Relaxed structures: BN

A uniaxial stress strained BN along [11-20]. Positive strain is tensile. The atoms and the rest of the lattice relaxed, so that the only stress is the imposed one.

BN (P63mc), -0.8% uniaxial strain along [11-20], relaxed in PBE (Quantum ESPRESSO):
{"group": "Cmc2_1", "cell": {"a": 2.534, "b": 4.429, "c": 4.226}, "sites": [["B", "4a", 0, 0.3333, 0.4973], ["N", "4a", 0, 0.3337, 0.1227]]}

BN (P63mc), -1.6% uniaxial strain along [11-20], relaxed in PBE (Quantum ESPRESSO):
{"group": "Cmc2_1", "cell": {"a": 2.513, "b": 4.434, "c": 4.228}, "sites": [["B", "4a", 0, 0.3332, 0.4972], ["N", "4a", 0, 0.3341, 0.1228]]}

BN (P63mc), -2.4% uniaxial strain along [11-20], relaxed in PBE (Quantum ESPRESSO):
{"group": "Cmc2_1", "cell": {"a": 2.493, "b": 4.439, "c": 4.229}, "sites": [["B", "4a", 0, 0.3332, 0.4972], ["N", "4a", 0, 0.3345, 0.1228]]}

BN (P63mc), -2.4% uniaxial strain along [11-20], other dimensions held, relaxed in PBE (Quantum ESPRESSO):
{"group": "Cmc2_1", "cell": {"a": 2.493, "b": 4.424, "c": 4.224}, "sites": [["B", "4a", 0, 0.3333, 0.4971], ["N", "4a", 0, 0.3344, 0.1229]]}
